Hf2TaGe6 (C222)

The starting structure is a calculated one from the Alexandria database (agm005824536).

Method
The geometry is from r2SCAN (our DFT code, 500 eV cutoff) under symmetry constraints. Values from PBEsol (our DFT code) and the machine-learned potential PET-OMAD-S follow a separate relaxation.

Computing times, on virtual CPUs of a shared Intel Xeon server
Method | k-points | One run
r2SCAN (our DFT code) | 7×7×4 | 3.3 min on 1 CPU
r2SCAN (VASP) | 7×7×4 | not given
PBEsol (our DFT code) | 7×7×4 | 1.9 min on 1 CPU
r2SCAN+SOC (our DFT code) | 7×7×4 | 3.1 min on 2 CPUs
HSE06 (our DFT code) | 7×7×4 | 2.3 min on 6 CPUs
HSE03 (our DFT code) | 7×7×4 | 2.1 min on 6 CPUs
PET-OMAD-S | n/a | under 1 s on 1 CPU
One run is the wall time to compute the 9-atom cell from scratch, at fixed geometry with those k-points, plus any analysis of its bands, orbitals and charges, which differs between methods.

The density of states is a broadened average over interpolated bands, and can be 20% or more from the value at the Fermi level itself.

Properties
Property | r2SCAN | PBEsol | PET-OMAD-S
Formation energy (eV/atom) | −0.352 | −0.471 | −0.458
Volume per atom (Å³) | 17.00 | 16.69 | 16.75
Bulk modulus (GPa) | n/a | 141 | 131
Density of states at E_F (states/eV per atom) | 0.27 | 0.28 | n/a
Shear modulus (GPa) | n/a | 102 | 88
Debye temperature from elasticity (K) | n/a | 396 | 370
Highest phonon at Γ (cm⁻¹) | n/a | 239 | 233

It has no band gap in r2SCAN, and the states at the Fermi level are mainly Hf d, Ge p and Ta d. It has none in HSE06 or HSE03 either.

Stability
At 0 K, PBEsol finds no imaginary vibration at the zone centre.

Structure
The crystal is orthorhombic, C222 (No. 21), with a = 5.044 Å, b = 8.789 Å, c = 6.901 Å. Its sites are Ge 4g (0, 0.334, 0), 8l (0.256, 0.081, 0.329); Hf 4k (1/4, 1/4, 0.666); Ta 2a (0, 0, 0).